Relaxed structures: NbMo6

Films of NbMo6 with (10-10) faces were cut to different thicknesses. Each has the bulk's composition, and bare surfaces. Indices refer to the conventional cell of the ordered crystal (R-3). On the cubic axes of the simpler crystal in which Nb and Mo aren't told apart, (10-10) is of the type {541}. The in-plane lattice was held at the bulk's, and all atoms relaxed.

The (10-10) surface of NbMo6 (R-3), 3.4 Å film, relaxed in r2SCAN:
7
Lattice="11.8588 0 0 0 2.7463 0 0 0 15.8867" pbc="T T F"
Mo 10.056 0.812 6.777
Mo 0.86 1.82 7.083
Mo 3.494 0.081 7.485
Nb 5.929 0.915 7.943
Mo 8.365 1.75 8.402
Mo 10.999 0.011 8.804
Mo 1.803 1.019 9.11

The (10-10) surface of NbMo6 (R-3), 3.4 Å film, relaxed in PBEsol:
7
Lattice="11.7809 0 0 0 2.7248 0 0 0 15.8867" pbc="T T F"
Mo 10.009 0.822 6.77
Mo 0.852 1.797 7.083
Mo 3.477 0.085 7.518
Nb 5.89 0.908 7.943
Mo 8.304 1.732 8.369
Mo 10.929 0.02 8.803
Mo 1.772 0.995 9.117

The (10-10) surface of NbMo6 (R-3), 6.8 Å film, relaxed in r2SCAN:
14
Lattice="11.8588 0 0 0 2.7463 0 0 0 19.2876" pbc="T T F"
Mo 10.241 0.882 6.735
Mo 0.82 1.829 7.123
Mo 3.28 0.004 7.533
Nb 5.891 0.911 7.824
Mo 8.485 1.797 8.418
Mo 11.008 0.024 8.992
Mo 1.681 0.902 9.442
Mo 4.248 1.844 9.846
Mo 6.78 2.722 10.296
Mo 9.304 0.949 10.869
Nb 0.038 1.835 11.464
Mo 2.65 2.742 11.755
Mo 5.11 0.917 12.165
Mo 7.548 1.865 12.553

The (10-10) surface of NbMo6 (R-3), 6.8 Å film, relaxed in PBEsol:
14
Lattice="11.7809 0 0 0 2.7248 0 0 0 19.2876" pbc="T T F"
Mo 10.178 0.874 6.755
Mo 0.813 1.809 7.143
Mo 3.26 0.002 7.548
Nb 5.852 0.902 7.832
Mo 8.426 1.785 8.421
Mo 10.93 0.02 9.008
Mo 1.668 0.895 9.45
Mo 4.223 1.83 9.837
Mo 6.741 2.705 10.28
Mo 9.245 0.94 10.866
Nb 0.039 1.823 11.456
Mo 2.631 2.723 11.74
Mo 5.077 0.916 12.145
Mo 7.494 1.851 12.532

The (10-10) surface of NbMo6 (R-3), 10.2 Å film, relaxed in r2SCAN:
21
Lattice="11.8588 0 0 0 2.7463 0 0 0 22.6885" pbc="T T F"
Mo 10.235 0.883 6.68
Mo 0.843 1.812 7.089
Mo 3.328 0.023 7.539
Nb 5.929 0.888 7.922
Mo 8.475 1.81 8.416
Mo 10.994 0.018 8.895
Mo 1.708 0.927 9.376
Mo 4.235 1.854 9.884
Mo 6.757 0.011 10.358
Mo 9.269 0.929 10.845
Nb 0 1.831 11.344
Mo 2.59 2.733 11.844
Mo 5.102 0.905 12.33
Mo 7.624 1.808 12.805
Mo 10.151 2.735 13.313
Mo 0.865 0.897 13.794
Mo 3.384 1.852 14.272
Nb 5.93 0.028 14.767
Mo 8.531 0.893 15.15
Mo 11.015 1.85 15.599
Mo 1.624 0.032 16.008

The (10-10) surface of NbMo6 (R-3), 10.2 Å film, relaxed in PBEsol:
21
Lattice="11.7809 0 0 0 2.7248 0 0 0 22.6885" pbc="T T F"
Mo 10.167 0.878 6.709
Mo 0.838 1.796 7.115
Mo 3.308 0.023 7.562
Nb 5.889 0.883 7.944
Mo 8.416 1.798 8.436
Mo 10.92 0.017 8.915
Mo 1.697 0.919 9.392
Mo 4.211 1.836 9.892
Mo 6.715 0.011 10.364
Mo 9.21 0.922 10.851
Nb 0 1.817 11.344
Mo 2.571 2.711 11.837
Mo 5.066 0.897 12.324
Mo 7.57 1.797 12.796
Mo 10.084 2.714 13.297
Mo 0.861 0.892 13.773
Mo 3.365 1.835 14.252
Nb 5.892 0.025 14.745
Mo 8.473 0.885 15.127
Mo 10.943 1.837 15.574
Mo 1.614 0.03 15.979
